Relaxed structures: CuGaPCl

Biaxial strain was applied to CuGaPCl in the (100) plane. Positive strain is tensile. Indices refer to the conventional cell of the ordered crystal (I212121). The atoms and the rest of the lattice relaxed, so that the only stress is the imposed one.

CuGaPCl (I212121), relaxed in PBEsol (Quantum ESPRESSO) (doubtful):
{"group": "I2_12_12_1", "cell": {"a": 5.506, "b": 5.63, "c": 10.378}, "sites": [["Cl", "4b", 0.25, 0.4846, 0], ["Cu", "4c", 0, 0.25, 0.3621], ["Ga", "4c", 0, 0.25, 0.8387], ["P", "4a", 0.2229, 0, 0.25]]}

CuGaPCl (I212121), +2% biaxial strain in the (100) plane, other dimensions held, relaxed in PBEsol (Quantum ESPRESSO) (doubtful):
{"group": "I2_12_12_1", "cell": {"a": 5.498, "b": 5.737, "c": 10.566}, "sites": [["Cl", "4b", 0.25, 0.4806, 0], ["Cu", "4c", 0, 0.25, 0.3563], ["Ga", "4c", 0, 0.25, 0.8399], ["P", "4a", 0.2258, 0, 0.25]]}
